Relaxed structures: MgF2

The outermost plane of F on both faces of a (110) film of MgF2 was replaced by H, Cl or Br. The film has 18 atoms in its cell. They relaxed, at the in-plane lattice that an earlier step gave it.

A (110) film of MgF2, about 10 Å thick, relaxed in PBEsol:
18
Lattice="3.0624 0 0 0 6.5604 0 0 0 22.1399" pbc="T T F"
F 0 0 6.511
Mg 1.531 0 7.644
F 1.531 2.051 7.666
F 1.531 4.509 7.666
Mg 0 3.28 7.863
F 0 0 9.071
F 0 3.28 9.79
Mg 0 0 11.07
F 1.531 1.307 11.07
Mg 1.531 3.28 11.07
F 1.531 5.254 11.07
F 0 3.28 12.35
F 0 0 13.069
Mg 0 3.28 14.277
Mg 1.531 0 14.496
F 1.531 2.051 14.474
F 1.531 4.509 14.474
F 0 0 15.629

A (110) film of MgF2, about 10 Å thick, with H for the outermost F, relaxed in PBEsol:
18
Lattice="3.0624 0 0 0 6.5604 0 0 0 22.1177" pbc="T T F"
H 0 0 6.516
Mg 1.531 0 7.616
F 1.531 2.055 7.638
F 1.531 4.505 7.638
Mg 0 3.28 7.852
F 0 0 9.06
F 0 3.28 9.777
Mg 0 0 11.059
F 1.531 1.309 11.059
Mg 1.531 3.28 11.059
F 1.531 5.252 11.059
F 0 3.28 12.341
F 0 0 13.058
Mg 0 3.28 14.266
Mg 1.531 0 14.502
F 1.531 2.055 14.48
F 1.531 4.505 14.48
H 0 0 15.602

A (110) film of MgF2, about 10 Å thick, with Cl for the outermost F, relaxed in PBEsol:
18
Lattice="3.0624 0 0 0 6.5604 0 0 0 22.1177" pbc="T T F"
Cl 0 0 5.9
Mg 1.531 0 7.672
F 1.531 2.046 7.753
F 1.531 4.515 7.753
Mg 0 3.28 7.858
F 0 0 9.026
F 0 3.28 9.794
Mg 0 0 11.059
F 1.531 1.293 11.059
Mg 1.531 3.28 11.059
F 1.531 5.268 11.059
F 0 3.28 12.324
F 0 0 13.091
Mg 0 3.28 14.26
Mg 1.531 0 14.445
F 1.531 2.046 14.364
F 1.531 4.515 14.364
Cl 0 0 16.218

A (110) film of MgF2, about 10 Å thick, with Br for the outermost F, relaxed in PBEsol:
18
Lattice="3.0624 0 0 0 6.5604 0 0 0 22.1177" pbc="T T F"
Br 0 0 5.713
Mg 1.531 0 7.681
F 1.531 2.043 7.771
F 1.531 4.517 7.771
Mg 0 3.28 7.856
F 0 0 9.022
F 0 3.28 9.795
Mg 0 0 11.059
F 1.531 1.29 11.059
Mg 1.531 3.28 11.059
F 1.531 5.27 11.059
F 0 3.28 12.322
F 0 0 13.095
F 1.531 2.043 14.346
Mg 0 3.28 14.262
F 1.531 4.517 14.346
Mg 1.531 0 14.437
Br 0 0 16.404
